Relaxed structures: Hf2Ir

Films of Hf2Ir with (100) faces were cut to different thicknesses. Each has the bulk's composition, and bare surfaces. The in-plane lattice was held at the bulk's, and all atoms relaxed.

Hf2Ir (I4/mmm), relaxed in SG4 (VASP):
{"group": "I4/mmm", "cell": {"a": 3.238, "c": 10.422}, "sites": [["Hf", "4e", 0, 0, 0.3442], ["Ir", "2a", 0, 0, 0]]}

The (100) surface of Hf2Ir (I4/mmm), 4.9 Å film, relaxed in r2SCAN (VASP):
9
Lattice="10.6164 0 0 0 3.2369 0 0 0 16.2396" pbc="T T F"
Ir 5.308 1.618 6.528
Hf 1.642 1.618 6.626
Hf 8.974 1.618 6.626
Ir 0 0 8.12
Hf 3.828 0 8.12
Hf 6.788 0 8.12
Hf 1.642 1.618 9.614
Hf 8.974 1.618 9.614
Ir 5.308 1.618 9.711

The (100) surface of Hf2Ir (I4/mmm), 4.9 Å film, relaxed in PBEsol (VASP):
9
Lattice="10.3785 0 0 0 3.2396 0 0 0 16.2396" pbc="T T F"
Hf 1.606 1.62 6.618
Ir 5.189 1.62 6.571
Hf 8.773 1.62 6.618
Ir 0 0 8.12
Hf 3.704 0 8.12
Hf 6.674 0 8.12
Hf 1.606 1.62 9.622
Hf 8.773 1.62 9.622
Ir 5.189 1.62 9.668

The (100) surface of Hf2Ir (I4/mmm), 4.9 Å film, relaxed in SG4 (VASP):
9
Lattice="10.4218 0 0 0 3.2378 0 0 0 16.2396" pbc="T T F"
Hf 1.61 1.619 6.615
Ir 5.211 1.619 6.566
Hf 8.811 1.619 6.615
Ir 0 0 8.12
Hf 3.724 0 8.12
Hf 6.698 0 8.12
Hf 1.61 1.619 9.625
Hf 8.811 1.619 9.625
Ir 5.211 1.619 9.673

The (100) surface of Hf2Ir (I4/mmm), 6.5 Å film, relaxed in r2SCAN (VASP):
12
Lattice="10.6164 0 0 0 3.2369 0 0 0 17.8594" pbc="T T F"
Hf 1.817 1.618 6.506
Hf 8.8 1.618 6.506
Ir 5.308 1.618 6.72
Ir 0 0 7.45
Hf 3.783 0 8.199
Hf 6.833 0 8.199
Hf 1.525 1.618 9.66
Hf 9.091 1.618 9.66
Ir 5.308 1.618 10.409
Ir 0 0 11.139
Hf 3.492 0 11.354
Hf 7.125 0 11.354

The (100) surface of Hf2Ir (I4/mmm), 6.5 Å film, relaxed in PBEsol (VASP):
12
Lattice="10.3785 0 0 0 3.2396 0 0 0 17.8594" pbc="T T F"
Hf 1.782 1.62 6.505
Hf 8.597 1.62 6.505
Ir 5.189 1.62 6.727
Ir 0 0 7.495
Hf 3.686 0 8.206
Hf 6.693 0 8.206
Hf 1.504 1.62 9.654
Hf 8.875 1.62 9.654
Ir 5.189 1.62 10.365
Ir 0 0 11.132
Hf 3.408 0 11.355
Hf 6.971 0 11.355

The (100) surface of Hf2Ir (I4/mmm), 6.5 Å film, relaxed in SG4 (VASP):
12
Lattice="10.4218 0 0 0 3.2378 0 0 0 17.8594" pbc="T T F"
Hf 1.782 1.619 6.503
Hf 8.639 1.619 6.503
Ir 5.211 1.619 6.715
Ir 0 0 7.507
Hf 3.704 0 8.202
Hf 6.718 0 8.202
Hf 1.507 1.619 9.658
Hf 8.915 1.619 9.658
Ir 5.211 1.619 10.353
Ir 0 0 11.144
Hf 3.428 0 11.356
Hf 6.993 0 11.356

The (100) surface of Hf2Ir (I4/mmm), 8.1 Å film, relaxed in r2SCAN (VASP):
15
Lattice="10.6164 0 0 0 3.2369 0 0 0 19.4792" pbc="T T F"
Hf 1.611 1.618 6.566
Hf 9.006 1.618 6.566
Ir 5.308 1.618 6.832
Ir 0 0 7.973
Hf 3.652 0 8.111
Hf 6.964 0 8.111
Hf 1.623 1.618 9.74
Ir 5.308 1.618 9.74
Hf 8.993 1.618 9.74
Hf 3.652 0 11.368
Hf 6.964 0 11.368
Ir 0 0 11.506
Ir 5.308 1.618 12.647
Hf 1.611 1.618 12.913
Hf 9.006 1.618 12.913

The (100) surface of Hf2Ir (I4/mmm), 8.1 Å film, relaxed in PBEsol (VASP):
15
Lattice="10.3785 0 0 0 3.2396 0 0 0 19.4792" pbc="T T F"
Hf 1.583 1.62 6.558
Hf 8.795 1.62 6.558
Ir 5.189 1.62 6.823
Ir 0 0 7.984
Hf 3.562 0 8.118
Hf 6.816 0 8.118
Hf 1.569 1.62 9.74
Ir 5.189 1.62 9.74
Hf 8.809 1.62 9.74
Hf 3.562 0 11.361
Hf 6.816 0 11.361
Ir 0 0 11.495
Ir 5.189 1.62 12.656
Hf 1.583 1.62 12.921
Hf 8.795 1.62 12.921

The (100) surface of Hf2Ir (I4/mmm), 8.1 Å film, relaxed in SG4 (VASP):
15
Lattice="10.4218 0 0 0 3.2378 0 0 0 19.4792" pbc="T T F"
Hf 1.582 1.619 6.556
Hf 8.84 1.619 6.556
Ir 5.211 1.619 6.824
Ir 0 0 7.998
Hf 3.578 0 8.118
Hf 6.844 0 8.118
Hf 1.578 1.619 9.74
Ir 5.211 1.619 9.74
Hf 8.844 1.619 9.74
Hf 3.578 0 11.361
Hf 6.844 0 11.361
Ir 0 0 11.482
Ir 5.211 1.619 12.655
Hf 1.582 1.619 12.923
Hf 8.84 1.619 12.923
